Crystal record: CaCu3Cr4O12 (Im-3)

The starting structure is that of CaCu3Ti4O12 (Im-3), with Ti replaced by Cr.

VASP relaxed the atoms and the lattice in PBE+U, with PBE PAW potentials (O, Ca_pv, Cr_pv, Cu), a 520 eV cutoff, Gaussian smearing of 0.05 eV, U = 3.7 eV on Cr d and 4×4×4 k-points along the computed cell's own vectors. r2SCAN was run once at that geometry, with no U, from the same starting spins. Its potential for Cr has the 3p shell in the core. The spins are collinear and spin–orbit coupling is left out, so no moment has an orbital part. An atom's moment is the part within a sphere round it, so the atoms' moments needn't add up to the cell's. In a test, such moments on V to Ni lay typically 0.2 to 0.4 μB from measured ordered moments. In a test, a search of spin orders like the one below ended with antiparallel spins for three in four known antiferromagnets, and with parallel ones for seven in eight ferromagnets.

Computing times, on virtual CPUs of a shared Intel Xeon server
Method | k-points | Work | Runs | Total CPU time
PBE+U (VASP) | 4×4×4 | 1 cell of 20 atoms, relaxed | 7 | 2.2 h
r2SCAN (VASP) | 4×4×4 | 1 cell of 20 atoms, fixed geometry | 1 | 36 min
A total includes any relaxation, mostly from another method's geometry, and further runs for band edges, spin states, other properties or references, whose cells and meshes can differ.

In a metal, r2SCAN tends to overstate moments. The PBE+U formation energy is against the pure elements, each relaxed by the same method but with no U on Cr. It includes the fitted corrections of Wang et al. (2021) that the Materials Project uses: −0.687 eV for each O and −1.999 eV for each Cr. In a test on known compounds, such values lay typically 0.05 eV per atom from measured enthalpies, and over 0.18 in one case of ten. It doesn't show whether the crystal is stable against other compounds.

The crystal is cubic (Im-3). Its 20-atom cell in fractional coordinates:
a, b, c = 6.39, 6.39, 6.39 Å; α, β, γ = 109.47°, 109.47°, 109.47°
O 0.8596 0.1706 0.6891
O 0.1706 0.3109 0.4815
O 0.1404 0.8294 0.3109
O 0.8294 0.3109 0.1404
O 0.4815 0.1706 0.3109
O 0.3109 0.1404 0.8294
O 0.6891 0.5185 0.8294
O 0.1706 0.6891 0.8596
O 0.5185 0.8294 0.6891
O 0.3109 0.4815 0.1706
O 0.6891 0.8596 0.1706
O 0.8294 0.6891 0.5185
Ca 0 0 0
Cr 0.5 0.5 0.5
Cr 0 0.5 0
Cr 0 0 0.5
Cr 0.5 0 0
Cu 0.5 0 0.5
Cu 0.5 0.5 0
Cu 0 0.5 0.5

Spin moments in μB, in the same order of atoms:
PBE+U: −0.07 −0.07 −0.07 −0.02 −0.02 −0.02 −0.07 −0.02 −0.02 −0.07 −0.02 −0.07 0.00 2.72 2.72 2.72 −2.79 0.03 0.03 0.03
r2SCAN: −0.04 −0.04 −0.04 0.00 0.00 0.00 −0.04 0.00 0.00 −0.04 0.00 −0.04 0.00 2.51 2.51 2.51 −2.57 0.06 0.06 0.06

Property | Method and value
Net spin moment of the 20-atom cell | PBE+U gives 5.00 μB, r2SCAN gives 5.00 μB
Formation energy | PBE+U gives −1.889 eV/atom
Volume | PBE+U gives 10.04 Å³ per atom

In PBE+U the state given has antiparallel spins that don't cancel, and no gap or one of under 0.1 eV. Its spins started with sizes of 4 μB on Cr. The crystal was first relaxed from a start with parallel spins, and two other patterns of signs were then tried at that geometry. The lower lay 13 meV per atom of Cr below the first state, so it was relaxed in its turn and is the one given. The first had parallel spins, with a net moment of 11.00 μB for this cell. An order that wasn't tried may lie lower. The relaxation kept the symmetry of the atoms and their starting spins. Any distortions of under 0.02 Å were then averaged out.

The measured lattice constant a is 7.23728 Å (quoted by Kato et al., 2023), while PBE+U gives 7.379 Å.